Relaxed structures from a DFT study of Si on O's site in LiNbO3 (R3c)

They can include metastable forms and reference structures, such as a clean host or a free molecule. Learned potentials proposed many of the starting structures, and made any amorphous part.

A periodic cell (Li38Nb38O113Si, charge -1, atomic moments summing to 0.9 μB), relaxed in r2SCAN:
190
Lattice="7.7065 10.3818 4.6279 12.8441 -1.4831 -4.6279 -5.1376 11.8649 -4.6279" pbc="T T T"
O 8.473 8.903 -7.791
O 6.163 10.369 -7.788
O 8.642 11.597 -7.795
Li 10.353 8.85 -6.96
Li 5.124 8.879 -6.938
Nb 10.276 5.94 -6.258
Nb 7.81 10.151 -6.344
Nb 2.576 10.405 -6.263
Nb 10.249 14.796 -6.22
Si 6.723 12.297 -5.955
O 9.276 4.575 -5.373
O 6.811 5.734 -5.355
O 4.442 7.45 -5.362
O 9.583 7.471 -5.381
O 1.578 9.026 -5.37
O 11.875 8.991 -5.361
O -0.882 10.213 -5.36
O 11.987 14.629 -5.383
O 9.598 16.393 -5.386
O 11.848 17.88 -5.373
O 12.17 2.961 -5.289
O 11.938 5.734 -5.345
O 6.702 8.949 -5.328
O 4.225 10.177 -5.347
O 9.451 10.197 -5.347
O 1.883 11.928 -5.341
O 12.164 11.893 -5.348
O 4.113 13.517 -5.337
O 9.392 13.55 -5.17
O 6.731 14.81 -5.222
Li 10.254 3.017 -4.696
Li 2.58 7.438 -4.637
Li 7.709 7.372 -4.596
Li 12.844 7.42 -4.6
Li 0.022 11.827 -4.613
Li 10.255 11.857 -4.612
Li 7.76 16.341 -4.585
Li 12.811 16.279 -4.65
Li 4.88 11.785 -4.385
Nb 10.234 -0.181 -4.022
Nb 0.027 8.869 -3.957
Nb 15.4 17.725 -3.982
Nb 7.725 4.424 -3.926
Nb 12.861 4.449 -3.943
Nb 5.164 8.881 -3.932
Nb 10.273 8.915 -3.931
Nb -2.502 13.313 -3.942
Nb 7.667 13.321 -3.904
Nb 12.828 13.346 -3.932
Nb 2.545 13.365 -3.923
Nb 10.282 17.792 -3.937
Li 12.938 1.448 -3.594
O 5.83 1.541 -3.054
O 3.553 3.072 -3.054
O 8.756 3.053 -3.082
O 13.857 3.069 -3.063
O 11.171 4.192 -3.05
O 8.401 5.978 -3.054
O 1.005 7.513 -3.053
O 11.281 7.527 -3.066
O -1.662 8.691 -3.06
O 3.461 8.691 -3.052
O 8.601 8.707 -3.051
O 13.75 8.707 -3.055
O 5.79 10.449 -3.052
O -1.547 11.939 -3.054
O 8.664 11.919 -3.068
O 13.527 14.883 -3.051
O 8.354 14.995 -3.056
O 0.999 16.42 -3.057
O 16.404 16.398 -3.065
O 8.606 17.651 -3.054
O 10.962 19.342 -3.061
O 8.578 -0.161 -3.024
O 6.047 4.264 -3.044
O 3.276 5.963 -3.039
O 13.525 5.971 -3.037
O 6.128 7.516 -3.029
O 0.695 10.421 -3.05
O 10.979 10.426 -3.029
O 16.104 10.428 -3.019
O 3.517 12.001 -3.017
O 13.849 11.993 -3.047
O 0.874 13.186 -3.04
O 11.164 13.158 -3.038
O 16.311 13.182 -3.007
O -1.876 14.883 -3.041
O 3.256 14.905 -3.04
O 11.27 16.424 -3.049
O 6.083 16.48 -2.996
O 3.453 17.638 -3.035
O 13.751 17.614 -3.043
O 5.989 13.198 -2.884
O 11.215 1.255 -2.645
Li 10.24 14.822 -2.367
Li 7.742 1.488 -2.299
Li 0.021 5.94 -2.319
Li 5.149 5.926 -2.297
Li 15.409 5.908 -2.279
Li 10.286 5.968 -2.313
Li 2.588 10.373 -2.302
Li 7.685 10.36 -2.298
Li 12.866 10.381 -2.317
Li -0.023 14.844 -2.291
Li 15.404 14.822 -2.293
Li 5.139 14.866 -2.29
Li 7.726 19.26 -2.3
Nb 0.029 2.961 -1.7
Nb 17.997 7.357 -1.656
Nb 5.14 2.964 -1.631
Nb 10.268 3.06 -1.553
Nb 2.579 7.424 -1.622
Nb 7.712 7.401 -1.609
Nb 12.836 7.42 -1.619
Nb 0.015 11.842 -1.605
Nb 5.148 11.915 -1.58
Nb 10.26 11.854 -1.62
Nb 15.43 11.858 -1.598
Nb 2.569 16.285 -1.626
Nb 7.737 16.28 -1.631
Nb 12.845 16.304 -1.617
Nb 5.157 20.741 -1.621
O 1.92 0.061 -0.796
O 4.158 1.586 -0.76
O 7.044 17.873 -0.752
O 4.162 19.365 -0.763
O 1.689 20.559 -0.773
O 1.641 2.802 -0.681
O 6.803 2.805 -0.728
O 4.447 4.498 -0.744
O 9.525 4.573 -0.72
O 1.566 6.047 -0.746
O 6.724 6.036 -0.744
O 11.833 6.061 -0.739
O 4.253 7.227 -0.742
O 14.514 7.238 -0.742
O 9.386 7.266 -0.738
O 1.88 8.937 -0.727
O 17.263 8.893 -0.741
O 7.013 8.951 -0.74
O 12.164 8.964 -0.747
O 4.123 10.492 -0.731
O 9.28 10.489 -0.733
O 14.418 10.498 -0.739
O 19.591 10.581 -0.652
O 1.683 11.682 -0.721
O 6.813 11.668 -0.705
O 11.937 11.686 -0.734
O 17.102 11.686 -0.696
O 4.402 13.398 -0.657
O 9.572 13.399 -0.749
O 14.728 13.401 -0.72
O 1.59 14.937 -0.728
O 11.858 14.929 -0.736
O 6.706 14.965 -0.71
O 4.241 16.131 -0.725
O 9.404 16.143 -0.725
O 1.863 17.839 -0.749
Li 2.577 4.45 0.026
Li 7.678 4.467 0.027
Li 5.126 8.902 -0.037
Li 10.291 8.907 0.003
Li 15.361 8.868 0.002
Li 2.538 13.343 0.04
Li 7.703 13.348 -0.032
Li 12.846 13.332 -0.016
Li 5.182 17.792 -0.035
Nb 5.122 5.913 0.697
Nb 10.271 5.956 0.72
Nb 7.708 10.347 0.693
Nb 2.597 10.376 0.698
Nb 12.843 10.381 0.694
Nb 5.13 14.837 0.709
Nb 10.295 14.835 0.683
O 3.474 5.771 1.57
O 5.848 7.451 1.561
O 10.987 7.503 1.556
O 3.568 8.993 1.567
O 8.705 8.996 1.567
O 13.827 9.014 1.571
O 6.037 10.204 1.59
O 11.166 10.199 1.556
O 8.402 11.9 1.587
O 6.123 13.45 1.573
O 8.596 14.668 1.562
O 5.842 16.357 1.598
Li 7.713 7.414 2.296
Li 10.288 11.819 2.3
Li 5.143 11.863 2.299
Li 7.746 10.366 4.594

A periodic cell (Li38Nb38O113Si, charge +1, atomic moments summing to 0.9 μB), relaxed in r2SCAN:
190
Lattice="7.7065 10.3818 4.6279 12.8441 -1.4831 -4.6279 -5.1376 11.8649 -4.6279" pbc="T T T"
O 8.551 8.896 -7.867
O 6.232 10.371 -7.683
O 8.575 11.954 -7.489
Li 10.408 8.85 -6.988
Li 5.079 8.861 -6.946
Nb 7.761 9.892 -6.363
Nb 10.263 5.936 -6.265
Si 7.386 12.362 -6.306
Nb 2.582 10.384 -6.245
Nb 10.282 14.844 -6.236
O 9.275 4.563 -5.383
O 11.938 5.723 -5.364
O 4.429 7.448 -5.361
O 9.572 7.457 -5.384
O 1.584 9.029 -5.361
O 11.847 9.011 -5.38
O 4.257 10.183 -5.363
O 9.379 10.18 -5.363
O 1.891 11.923 -5.36
O 12.174 11.918 -5.356
O 4.152 13.476 -5.355
O 11.985 14.648 -5.382
O 9.6 16.396 -5.379
O 11.846 17.893 -5.38
O 12.19 2.927 -5.289
O 6.812 5.723 -5.339
O 6.679 8.835 -5.286
O -0.898 10.224 -5.342
O 9.395 13.503 -5.259
O 6.76 14.814 -5.201
Li 10.262 3.002 -4.749
Li 2.563 7.413 -4.634
Li 12.827 7.419 -4.625
Li 10.277 11.827 -4.625
Li 0.018 11.85 -4.62
Li 12.813 16.285 -4.644
Li 7.75 16.374 -4.587
Li 7.714 7.305 -4.519
Li 4.976 11.837 -4.501
Nb 10.262 -0.128 -3.971
Nb 15.407 17.684 -4.03
Nb 7.744 4.389 -3.922
Nb 12.855 4.483 -3.94
Nb 0.023 8.878 -3.941
Nb 5.121 8.853 -3.902
Nb 10.269 8.911 -3.933
Nb 2.564 13.34 -3.941
Nb 12.847 13.345 -3.922
Nb -2.516 13.372 -3.942
Nb 7.746 13.387 -3.894
Nb 10.286 17.801 -3.936
Li 12.924 1.633 -3.843
O 8.78 3.029 -3.083
O 13.869 3.109 -3.067
O 11.27 7.531 -3.068
O -1.665 8.675 -3.066
O 8.594 8.692 -3.052
O 0.665 10.44 -3.053
O 5.817 10.414 -3.067
O 3.551 11.972 -3.058
O 8.705 11.95 -3.068
O 6.027 13.083 -3.127
O 16.331 13.149 -3.052
O -1.857 14.901 -3.056
O 3.273 14.883 -3.057
O 13.537 14.896 -3.052
O 8.44 14.985 -3.061
O 1.003 16.407 -3.054
O 16.423 16.383 -3.086
O 11.29 16.451 -3.053
O 8.609 17.653 -3.054
O 10.956 19.36 -3.062
O 8.623 -0.147 -3.019
O 5.824 1.535 -3.034
O 3.554 3.077 -3.037
O 6.055 4.24 -3.038
O 11.182 4.186 -3.048
O 3.264 5.971 -3.033
O 8.392 5.96 -3.048
O 13.527 6 -3.048
O 1 7.526 -3.047
O 6.102 7.505 -3.001
O 3.431 8.706 -3.043
O 13.736 8.73 -3.045
O 10.971 10.431 -3.049
O 16.11 10.423 -3.042
O -1.6 12.001 -3.023
O 13.854 11.994 -3.043
O 0.893 13.165 -3.05
O 11.186 13.167 -3.032
O 6.121 16.462 -3.019
O 3.462 17.622 -3.047
O 13.795 17.631 -3.034
O 11.359 1.238 -2.644
Li 5.18 14.801 -2.359
Li 7.748 1.478 -2.314
Li 0.022 5.948 -2.317
Li 5.148 5.912 -2.297
Li 10.288 5.938 -2.313
Li 15.411 5.929 -2.298
Li 2.559 10.373 -2.31
Li 7.71 10.369 -2.345
Li 12.851 10.4 -2.302
Li 0 14.834 -2.284
Li 10.297 14.846 -2.329
Li 15.416 14.796 -2.298
Li 7.718 19.28 -2.317
Nb 17.992 7.369 -1.651
Nb 5.153 2.978 -1.629
Nb 2.577 7.415 -1.604
Nb 7.717 7.396 -1.607
Nb 12.832 7.43 -1.607
Nb 5.141 11.846 -1.615
Nb 15.443 11.84 -1.602
Nb 0.015 11.863 -1.604
Nb 10.269 11.859 -1.617
Nb 2.589 16.259 -1.648
Nb 7.74 16.309 -1.628
Nb 12.865 16.303 -1.606
Nb 5.143 20.776 -1.596
Nb 10.312 3.02 -1.545
O 4.466 13.397 -0.767
O 6.727 14.94 -0.762
O 1.875 17.82 -0.758
O 4.173 19.355 -0.796
O 1.7 20.538 -0.786
O 1.863 0.065 -0.692
O 4.115 1.624 -0.704
O 1.601 2.79 -0.675
O 6.81 2.786 -0.728
O 4.456 4.503 -0.747
O 9.559 4.534 -0.723
O 1.561 6.048 -0.745
O 6.724 6.032 -0.736
O 11.839 6.064 -0.738
O 4.246 7.23 -0.729
O 9.386 7.247 -0.73
O 14.513 7.247 -0.742
O 1.877 8.948 -0.726
O 7.022 8.948 -0.735
O 17.331 8.884 -0.683
O 12.154 8.965 -0.726
O 4.147 10.487 -0.744
O 9.289 10.489 -0.741
O 14.43 10.497 -0.722
O 19.607 10.553 -0.669
O 1.689 11.683 -0.732
O 6.821 11.682 -0.749
O 11.95 11.679 -0.732
O 17.115 11.665 -0.713
O 9.59 13.402 -0.742
O 14.746 13.397 -0.73
O 1.604 14.933 -0.734
O 11.862 14.939 -0.731
O 4.26 16.129 -0.738
O 9.402 16.145 -0.721
O 7.05 17.87 -0.748
Li 7.707 13.348 -0.118
Li 2.574 4.469 -0.011
Li 7.705 4.456 0.003
Li 5.133 8.885 -0.021
Li 10.278 8.9 0.012
Li 15.386 8.88 0.008
Li 2.578 13.336 0.025
Li 12.863 13.329 -0.03
Li 5.189 17.803 -0.038
Nb 5.149 5.913 0.702
Nb 10.284 5.953 0.724
Nb 7.704 10.349 0.675
Nb 2.562 10.372 0.703
Nb 12.84 10.383 0.707
Nb 5.138 14.845 0.669
Nb 10.303 14.833 0.688
O 6.121 13.433 1.543
O 3.48 5.769 1.571
O 5.853 7.453 1.56
O 10.972 7.5 1.578
O 3.57 9.015 1.573
O 8.705 9.024 1.577
O 13.845 9.027 1.583
O 6.041 10.212 1.583
O 11.169 10.214 1.603
O 8.424 11.902 1.563
O 8.6 14.671 1.565
O 5.851 16.331 1.589
Li 7.728 7.411 2.265
Li 5.121 11.855 2.279
Li 10.289 11.854 2.306
Nb 7.703 13.327 2.859
Li 7.674 10.299 4.52

A periodic cell (Li38Nb38O113Si, charge +3, atomic moments summing to 0.9 μB), relaxed in r2SCAN:
190
Lattice="7.7065 10.3818 4.6279 12.8441 -1.4831 -4.6279 -5.1376 11.8649 -4.6279" pbc="T T T"
O 8.579 11.83 -7.655
O 8.462 8.855 -7.607
O 5.989 10.494 -7.637
Li 7.699 13.508 -7.088
Li 5.059 8.842 -7.016
Li 10.327 8.858 -6.96
Nb 7.668 10.431 -6.746
Nb 10.263 14.814 -6.256
Nb 10.28 5.929 -6.242
Nb 2.575 10.352 -6.235
O 12.153 3.047 -5.357
O 9.295 4.563 -5.357
O 6.827 5.74 -5.38
O 11.963 5.769 -5.361
O 4.51 7.483 -5.383
O 1.583 8.997 -5.354
O 11.801 9.048 -5.36
O -0.867 10.193 -5.357
O 4.262 10.187 -5.367
O 1.889 11.893 -5.355
O 12.145 11.923 -5.379
O 4.141 13.441 -5.38
O 9.264 13.427 -5.375
O 6.807 14.491 -5.405
O 9.571 16.353 -5.359
O 11.836 17.9 -5.355
O 9.599 7.452 -5.335
O 11.934 14.648 -5.349
O 6.867 9.099 -5.233
O 9.2 10.2 -5.241
Li 10.285 2.994 -4.652
Li 7.728 7.381 -4.719
Li 0.024 11.84 -4.654
Li 10.265 11.839 -4.729
Li 7.682 16.325 -4.663
Li 2.554 7.379 -4.644
Li 12.879 7.415 -4.639
Li 5.027 11.841 -4.603
Li 12.828 16.303 -4.647
Si 7.725 10.299 -4.19
Nb 10.165 0.081 -4.018
Nb 5.116 8.794 -4.002
Nb 10.369 8.897 -3.987
Nb 2.579 13.331 -3.952
Nb 12.791 13.328 -3.96
Nb -2.484 13.368 -3.986
Nb 7.707 13.404 -3.986
Nb 15.415 17.725 -3.96
Nb 7.716 4.487 -3.945
Nb 12.839 4.486 -3.936
Nb 0.01 8.887 -3.916
Nb 10.251 17.769 -3.931
O 8.457 11.667 -3.268
O 8.456 9.031 -3.173
O 6.177 10.393 -3.239
O 8.559 -0.174 -3.062
O 5.816 1.539 -3.053
O 10.953 1.526 -3.066
O 3.571 3.093 -3.053
O 8.702 3.09 -3.052
O 13.852 3.132 -3.056
O 3.244 5.992 -3.077
O 13.517 6.02 -3.053
O 8.4 6.058 -3.093
O 1.016 7.533 -3.052
O 13.735 8.708 -3.067
O 16.085 10.439 -3.065
O 3.617 11.939 -3.104
O 6.032 13.106 -3.143
O 11.085 13.126 -3.101
O 0.893 13.154 -3.053
O 16.299 13.152 -3.075
O -1.876 14.94 -3.07
O 13.511 14.867 -3.054
O 1.001 16.432 -3.058
O 6.144 16.418 -3.084
O 16.423 16.391 -3.056
O 3.47 17.598 -3.053
O 10.927 19.322 -3.05
O 6.063 4.288 -3.042
O 11.183 4.259 -3.022
O 6.127 7.513 -3.044
O 11.223 7.534 -3.02
O -1.666 8.704 -3.038
O 3.505 8.749 -3.032
O 0.675 10.433 -3.033
O 10.964 10.434 -3.042
O -1.612 11.974 -3.013
O 13.798 11.984 -3.044
O 3.253 14.849 -3.038
O 8.404 14.83 -3.037
O 11.267 16.428 -3.039
O 8.581 17.586 -3.047
O 13.748 17.622 -3.037
Li 7.669 1.473 -2.311
Li 0.022 5.935 -2.316
Li 5.116 5.92 -2.304
Li 10.274 5.932 -2.316
Li 15.393 5.938 -2.31
Li 12.859 10.349 -2.31
Li 2.59 10.379 -2.32
Li 5.15 14.824 -2.336
Li 10.28 14.811 -2.296
Li 15.43 14.805 -2.331
Li -0.001 14.851 -2.341
Li 7.711 19.257 -2.309
Li 7.71 10.378 -1.856
Nb 10.21 2.96 -1.662
Nb 0.027 11.897 -1.663
Nb 15.352 11.876 -1.653
Nb 12.866 16.25 -1.668
Nb -0.006 2.998 -1.607
Nb 5.152 2.981 -1.629
Nb 2.58 7.406 -1.609
Nb 7.677 7.401 -1.613
Nb 12.846 7.42 -1.603
Nb 17.96 7.388 -1.605
Nb 10.327 11.834 -1.605
Nb 5.148 11.883 -1.631
Nb 2.571 16.282 -1.621
Nb 7.68 16.324 -1.602
Nb 5.171 20.749 -1.604
O 9.379 7.248 -0.772
O 4.175 10.494 -0.786
O 17.067 11.704 -0.751
O 4.467 13.374 -0.76
O 9.574 13.378 -0.786
O 6.691 14.929 -0.766
O 9.366 16.113 -0.751
O 1.91 0.057 -0.731
O 4.182 1.611 -0.706
O 1.662 2.798 -0.73
O 6.838 2.758 -0.735
O 4.473 4.514 -0.74
O 9.599 4.483 -0.733
O 1.583 6.056 -0.734
O 6.745 6.065 -0.721
O 11.845 6.054 -0.743
O 4.263 7.221 -0.744
O 14.514 7.227 -0.728
O 17.287 8.948 -0.734
O 1.901 8.956 -0.749
O 7.032 8.954 -0.712
O 12.165 8.979 -0.747
O 9.281 10.509 -0.721
O 14.408 10.508 -0.742
O 19.537 10.519 -0.737
O 1.667 11.684 -0.738
O 6.816 11.677 -0.726
O 11.944 11.71 -0.717
O 14.736 13.416 -0.738
O 1.551 14.943 -0.732
O 11.854 14.943 -0.743
O 4.241 16.116 -0.74
O 1.887 17.831 -0.727
O 7.007 17.847 -0.721
O 4.15 19.41 -0.717
O 1.662 20.57 -0.72
Li 7.703 4.433 0.022
Li 2.567 4.455 -0.009
Li 5.14 8.892 -0.011
Li 10.274 8.9 -0.003
Li 15.399 8.874 -0.003
Li 2.569 13.346 -0.001
Li 7.706 13.343 -0.007
Li 12.857 13.357 0.03
Li 5.134 17.786 0.007
Nb 5.121 5.933 0.721
Nb 10.278 5.935 0.691
Nb 2.57 10.374 0.689
Nb 12.856 10.354 0.724
Nb 5.152 14.838 0.708
Nb 10.269 14.824 0.685
Nb 7.707 10.377 0.76
O 3.465 5.777 1.607
O 5.824 7.474 1.584
O 10.955 7.468 1.58
O 3.572 9.022 1.57
O 8.691 9.014 1.62
O 13.827 8.995 1.593
O 6.038 10.213 1.624
O 11.167 10.2 1.578
O 8.4 11.904 1.622
O 6.13 13.46 1.566
O 8.597 14.633 1.568
O 5.844 16.355 1.587
Li 7.719 7.392 2.297
Li 5.125 11.863 2.273
Li 10.279 11.868 2.286
Li 7.711 10.39 4.033

A periodic cell (Li38Nb38O113Si, charge +6), relaxed in r2SCAN:
190
Lattice="7.7065 10.3818 4.6279 12.8441 -1.4831 -4.6279 -5.1376 11.8649 -4.6279" pbc="T T T"
O 8.515 8.821 -7.762
O 6.233 10.597 -7.627
O 8.737 11.749 -7.46
Li 10.406 8.829 -7.024
Li 5.097 8.906 -6.932
Nb 7.795 10.062 -6.615
Si 10.18 11.871 -6.41
Nb 10.256 5.973 -6.251
Nb 10.27 14.921 -6.333
Nb 2.582 10.365 -6.247
O 9.431 10.542 -5.455
O 11.742 11.867 -5.466
O 9.285 4.576 -5.362
O 6.821 5.756 -5.365
O 4.49 7.522 -5.366
O 9.569 7.556 -5.422
O 11.819 9.03 -5.386
O 4.273 10.217 -5.386
O 1.912 11.935 -5.368
O 9.419 13.169 -5.417
O 6.9 14.472 -5.402
O 11.905 14.609 -5.382
O 11.794 17.872 -5.391
O 12.15 3.026 -5.346
O 11.914 5.778 -5.349
O 1.563 9.051 -5.335
O 6.798 9.118 -5.344
O -0.94 10.234 -5.345
O 4.164 13.464 -5.344
O 9.532 16.287 -5.304
Li 0.088 11.8 -4.735
Li 12.732 16.27 -4.657
Li 10.27 2.973 -4.646
Li 2.594 7.442 -4.615
Li 7.696 7.429 -4.609
Li 12.86 7.446 -4.633
Li 7.663 16.355 -4.643
Li 4.947 11.861 -4.48
Li 10.275 11.84 -4.108
Nb 15.323 17.566 -4.079
Nb 10.203 0.046 -4.008
Nb 7.791 4.454 -3.956
Nb -0.021 8.879 -3.955
Nb 12.822 4.513 -3.932
Nb 5.14 8.93 -3.923
Nb 10.306 8.887 -3.919
Nb 2.509 13.321 -3.945
Nb 12.802 13.393 -3.927
Nb 7.827 13.456 -3.88
Nb 10.273 17.794 -3.902
O 10.945 1.547 -3.091
O 13.854 3.118 -3.084
O 6.04 4.305 -3.061
O 8.4 5.987 -3.051
O 6.15 7.567 -3.073
O -1.693 8.683 -3.07
O 8.604 8.728 -3.071
O 13.721 8.72 -3.05
O 0.552 10.52 -3.061
O 5.819 10.496 -3.083
O 16.079 10.451 -3.07
O 13.799 11.991 -3.082
O 6.124 13.12 -3.146
O 0.832 13.188 -3.052
O 16.289 13.165 -3.074
O 3.256 14.874 -3.068
O 13.508 14.877 -3.053
O 0.991 16.406 -3.08
O 6.172 16.41 -3.069
O 11.294 16.444 -3.051
O 16.388 16.387 -3.066
O 3.457 17.582 -3.054
O 8.61 -0.179 -3.047
O 5.832 1.544 -3.049
Li 12.869 1.496 -3.03
O 3.563 3.111 -3.04
O 8.718 3.087 -3.031
O 11.188 4.267 -3.018
O 3.253 6.035 -3.034
O 13.533 6.021 -3.05
O 11.246 7.548 -3.042
O 0.986 7.584 -3.043
O 3.475 8.75 -3.046
O 10.934 10.424 -2.998
O 3.54 12.011 -3.047
O 8.693 11.987 -3.018
O 11.17 13.164 -2.987
O 8.489 14.904 -2.991
O 8.598 17.611 -3.028
O 13.752 17.639 -3.04
O 10.96 19.335 -3.034
O -1.844 12.164 -2.885
O -2.037 14.626 -2.868
Li 5.146 6.02 -2.384
Li 5.183 14.772 -2.354
Li -0.062 14.858 -2.38
Li 7.74 19.275 -2.375
Li 7.705 1.479 -2.324
Li 10.288 5.915 -2.29
Li 0.004 5.976 -2.311
Li 15.412 5.972 -2.339
Li 2.582 10.379 -2.314
Li 7.703 10.402 -2.349
Li 12.821 10.375 -2.306
Li 15.399 14.797 -2.289
Li 10.352 14.855 -2.235
Nb 5.236 3.088 -1.737
Nb 15.355 11.858 -1.652
Nb 2.562 16.177 -1.684
Nb 5.157 20.614 -1.71
Nb 10.321 2.899 -1.62
Nb 12.854 7.422 -1.587
Nb 17.948 7.368 -1.615
Nb 2.57 7.454 -1.606
Nb 7.723 7.45 -1.634
Nb 0.014 11.837 -1.646
Nb 5.146 11.86 -1.601
Nb 12.853 16.343 -1.586
Nb 7.706 16.359 -1.573
Nb 10.261 11.866 -1.519
O 1.805 0.008 -0.77
O 4.223 1.543 -0.787
O 6.821 2.794 -0.751
O 6.694 6.049 -0.765
O 1.539 6.112 -0.753
O 1.881 9.027 -0.769
O 17.078 11.662 -0.757
O 4.479 13.436 -0.787
O 1.495 14.884 -0.789
O 1.816 17.77 -0.765
O 4.123 19.345 -0.775
O 1.639 2.857 -0.694
O 4.418 4.453 -0.711
O 9.647 4.46 -0.726
O 11.843 6.058 -0.742
O 4.223 7.229 -0.71
O 9.364 7.211 -0.725
O 14.524 7.209 -0.721
O 17.327 8.92 -0.692
O 7.01 8.956 -0.735
O 12.172 8.962 -0.726
O 4.13 10.531 -0.735
O 9.286 10.492 -0.678
O 14.412 10.499 -0.745
O 19.588 10.534 -0.712
O 6.812 11.684 -0.721
O 11.941 11.697 -0.68
O 1.606 11.756 -0.698
O 9.585 13.412 -0.669
O 14.742 13.405 -0.744
O 6.715 14.973 -0.743
O 11.838 14.99 -0.721
O 4.209 16.141 -0.734
O 9.375 16.17 -0.7
O 6.992 17.897 -0.73
O 1.648 20.515 -0.742
Li 7.743 4.44 -0.057
Li 2.516 4.567 -0.097
Li 7.691 13.361 -0.057
Li 12.848 13.365 -0.076
Li 5.116 8.905 -0.01
Li 10.282 8.883 -0.046
Li 15.395 8.877 -0.013
Li 2.574 13.349 0.017
Li 5.131 17.788 0.01
Nb 2.618 1.457 0.156
Nb 5.203 5.918 0.636
Nb 10.254 5.854 0.674
Nb 2.551 10.373 0.715
Nb 7.673 10.371 0.706
Nb 12.86 10.372 0.717
Nb 5.095 14.881 0.67
Nb 10.277 14.877 0.726
O 3.468 5.656 1.581
O 5.79 7.439 1.583
O 10.966 7.442 1.57
O 3.551 9.021 1.584
O 8.677 9.013 1.589
O 13.862 9.012 1.589
O 6.017 10.179 1.614
O 11.177 10.168 1.581
O 8.363 11.915 1.596
O 6.102 13.469 1.567
O 8.598 14.68 1.605
O 5.807 16.374 1.587
Li 10.274 11.853 1.802
Li 7.691 7.389 2.216
Li 5.083 11.843 2.241
Nb 7.581 13.4 2.91
Li 7.616 10.327 4.163
